Relaxed structures: ZnV2O6

In ZnV2O6, every Zn atom was replaced by Cd or Hg. Each began in the structure of ZnV2O6, and the atoms and the lattice relaxed within its symmetry.

ZnV2O6 (Amm2), relaxed in SOGGA (VASP):
{"group": "Amm2", "cell": {"a": 5.136, "b": 5.361, "c": 9.69}, "sites": [["O", "2a", 0, 0, 0.8014], ["O", "2b", 0.5, 0, 0.3461], ["O", "8f", 0.243, 0.2248, 0.5679], ["V", "2a", 0, 0, 0.6316], ["V", "2b", 0.5, 0, 0.5093], ["Zn", "2a", 0, 0, 0.9993]]}

ZnV2O6 (Amm2), relaxed in r2SCAN+D3(BJ)-ATM (our DFT code):
{"group": "Amm2", "cell": {"a": 5.135, "b": 5.371, "c": 9.592}, "sites": [["O", "2a", 0, 0, 0.803], ["O", "2b", 0.5, 0, 0.3434], ["O", "8f", 0.2431, 0.2238, 0.5676], ["V", "2a", 0, 0, 0.6323], ["V", "2b", 0.5, 0, 0.5072], ["Zn", "2a", 0, 0, 0.0029]]}

CdV2O6 (Amm2), relaxed in HSE06 (our DFT code):
{"group": "Amm2", "cell": {"a": 5.165, "b": 5.864, "c": 10.167}, "sites": [["Cd", "2a", 0, 0, 0.0008], ["O", "2a", 0, 0, 0.7863], ["O", "2b", 0.5, 0, 0.3595], ["O", "8f", 0.2442, 0.2034, 0.5682], ["V", "2a", 0, 0, 0.6273], ["V", "2b", 0.5, 0, 0.5126]]}

CdV2O6 (Amm2), relaxed in r2SCAN (our DFT code):
{"group": "Amm2", "cell": {"a": 5.175, "b": 5.858, "c": 10.146}, "sites": [["Cd", "2a", 0, 0, 0.0017], ["O", "2a", 0, 0, 0.7885], ["O", "2b", 0.5, 0, 0.3563], ["O", "8f", 0.2449, 0.205, 0.5684], ["V", "2a", 0, 0, 0.6276], ["V", "2b", 0.5, 0, 0.5116]]}

CdV2O6 (Amm2), relaxed in SOGGA (VASP):
{"group": "Amm2", "cell": {"a": 5.165, "b": 5.817, "c": 10.224}, "sites": [["Cd", "2a", 0, 0, 0.9977], ["O", "2a", 0, 0, 0.7875], ["O", "2b", 0.5, 0, 0.358], ["O", "8f", 0.2451, 0.2068, 0.5689], ["V", "2a", 0, 0, 0.6272], ["V", "2b", 0.5, 0, 0.5132]]}

CdV2O6 (Amm2), relaxed in r2SCAN+D3(BJ)-ATM (our DFT code):
{"group": "Amm2", "cell": {"a": 5.165, "b": 5.871, "c": 10.027}, "sites": [["Cd", "2a", 0, 0, 0.0053], ["O", "2a", 0, 0, 0.7903], ["O", "2b", 0.5, 0, 0.353], ["O", "8f", 0.2454, 0.2045, 0.5682], ["V", "2a", 0, 0, 0.6278], ["V", "2b", 0.5, 0, 0.5102]]}

HgV2O6 (Amm2), unstable to distortion according to a learned potential, relaxed in HSE06 (our DFT code):
{"group": "Amm2", "cell": {"a": 5.173, "b": 5.989, "c": 10.283}, "sites": [["Hg", "2a", 0, 0, 0.0022], ["O", "2a", 0, 0, 0.7838], ["O", "2b", 0.5, 0, 0.361], ["O", "8f", 0.2444, 0.1987, 0.5682], ["V", "2a", 0, 0, 0.627], ["V", "2b", 0.5, 0, 0.5123]]}

HgV2O6 (Amm2), unstable to distortion according to a learned potential, relaxed in PBEsol (our DFT code):
{"group": "Amm2", "cell": {"a": 5.174, "b": 5.876, "c": 10.48}, "sites": [["Hg", "2a", 0, 0, 0.991], ["O", "2a", 0, 0, 0.7834], ["O", "2b", 0.5, 0, 0.3639], ["O", "8f", 0.2448, 0.2039, 0.5698], ["V", "2a", 0, 0, 0.6271], ["V", "2b", 0.5, 0, 0.5145]]}

HgV2O6 (Amm2), unstable to distortion according to a learned potential, relaxed in r2SCAN (our DFT code):
{"group": "Amm2", "cell": {"a": 5.185, "b": 5.995, "c": 10.267}, "sites": [["Hg", "2a", 0, 0, 0.003], ["O", "2a", 0, 0, 0.786], ["O", "2b", 0.5, 0, 0.3579], ["O", "8f", 0.2452, 0.1997, 0.5685], ["V", "2a", 0, 0, 0.6272], ["V", "2b", 0.5, 0, 0.5113]]}

HgV2O6 (Amm2), unstable to distortion according to a learned potential, relaxed in SOGGA (VASP):
{"group": "Amm2", "cell": {"a": 5.173, "b": 5.887, "c": 10.469}, "sites": [["Hg", "2a", 0, 0, 0.9916], ["O", "2a", 0, 0, 0.7837], ["O", "2b", 0.5, 0, 0.363], ["O", "8f", 0.2451, 0.2037, 0.5699], ["V", "2a", 0, 0, 0.6269], ["V", "2b", 0.5, 0, 0.5145]]}

HgV2O6 (Amm2), unstable to distortion according to a learned potential, relaxed in r2SCAN+D3(BJ)-ATM (our DFT code):
{"group": "Amm2", "cell": {"a": 5.175, "b": 6.04, "c": 10.039}, "sites": [["Hg", "2a", 0, 0, 0.0119], ["O", "2a", 0, 0, 0.7893], ["O", "2b", 0.5, 0, 0.3515], ["O", "8f", 0.2457, 0.1981, 0.5676], ["V", "2a", 0, 0, 0.6274], ["V", "2b", 0.5, 0, 0.5085]]}

CdV2O6 (Amm2), held on the lattice of ZnV2O6, relaxed in SOGGA (VASP):
{"group": "Amm2", "cell": {"a": 5.136, "b": 5.36, "c": 9.692}, "sites": [["Cd", "2a", 0, 0, 0.9972], ["O", "2a", 0, 0, 0.7905], ["O", "2b", 0.5, 0, 0.3443], ["O", "8f", 0.2541, 0.2197, 0.5733], ["V", "2a", 0, 0, 0.6254], ["V", "2b", 0.5, 0, 0.5085]]}

CdV2O6 (Amm2), held on the lattice of ZnV2O6, relaxed in r2SCAN+D3(BJ)-ATM (our DFT code):
{"group": "Amm2", "cell": {"a": 5.135, "b": 5.371, "c": 9.592}, "sites": [["Cd", "2a", 0, 0, 0.0017], ["O", "2a", 0, 0, 0.7924], ["O", "2b", 0.5, 0, 0.3413], ["O", "8f", 0.2542, 0.2182, 0.5727], ["V", "2a", 0, 0, 0.6266], ["V", "2b", 0.5, 0, 0.5063]]}
